Relaxed structures: In2GaAs2Sb

In In2GaAs2Sb, every As atom was replaced by N or P. Each began in the structure of In2GaAs2Sb, and the atoms and the lattice relaxed within its symmetry.

In2GaAs2Sb (Imm2), relaxed in SCAN (VASP):
{"group": "Imm2", "cell": {"a": 4.314, "b": 12.874, "c": 6.118}, "sites": [["As", "4d", 0, 0.3387, 0.0115], ["Ga", "2b", 0, 0.5, 0.2267], ["In", "4d", 0, 0.1711, 0.2618], ["Sb", "2a", 0, 0, 0.9768]]}

In2GaAs2Sb (Imm2), relaxed in LDA (CP2K):
{"group": "Imm2", "cell": {"a": 4.282, "b": 12.777, "c": 6.058}, "sites": [["As", "4d", 0, 0.3394, 0.9893], ["Ga", "2b", 0, 0.5, 0.7708], ["In", "4d", 0, 0.1721, 0.739], ["Sb", "2a", 0, 0, 0.0225]]}

In2GaN2Sb (Imm2), relaxed in PBEsol (VASP):
{"group": "Imm2", "cell": {"a": 3.687, "b": 10.932, "c": 5.591}, "sites": [["Ga", "2b", 0, 0.5, 0.1465], ["In", "4d", 0, 0.1977, 0.3004], ["N", "4d", 0, 0.3355, 0.0116], ["Sb", "2a", 0, 0, 0.9795]]}

In2GaP2Sb (Imm2), relaxed in SCAN (VASP):
{"group": "Imm2", "cell": {"a": 4.218, "b": 12.546, "c": 5.98}, "sites": [["Ga", "2b", 0, 0.5, 0.7837], ["In", "4d", 0, 0.1754, 0.7326], ["P", "4d", 0, 0.3386, 0.9892], ["Sb", "2a", 0, 0, 0.0227]]}

In2GaP2Sb (Imm2), relaxed in LDA (CP2K):
{"group": "Imm2", "cell": {"a": 4.182, "b": 12.435, "c": 5.924}, "sites": [["Ga", "2b", 0, 0.5, 0.7825], ["In", "4d", 0, 0.1759, 0.7329], ["P", "4d", 0, 0.3389, 0.9895], ["Sb", "2a", 0, 0, 0.0228]]}

In2GaP2Sb (Imm2), held on the lattice of In2GaAs2Sb, relaxed in r2SCAN (VASP):
{"group": "Imm2", "cell": {"a": 4.33, "b": 12.909, "c": 6.13}, "sites": [["Ga", "2b", 0, 0.5, 0.7837], ["In", "4d", 0, 0.1756, 0.7327], ["P", "4d", 0, 0.3389, 0.9885], ["Sb", "2a", 0, 0, 0.0239]]}

In2GaP2Sb (Imm2), held on the lattice of In2GaAs2Sb, relaxed in PBEsol (VASP):
{"group": "Imm2", "cell": {"a": 4.317, "b": 12.871, "c": 6.107}, "sites": [["Ga", "2b", 0, 0.5, 0.7842], ["In", "4d", 0, 0.1758, 0.7326], ["P", "4d", 0, 0.3387, 0.9887], ["Sb", "2a", 0, 0, 0.0233]]}
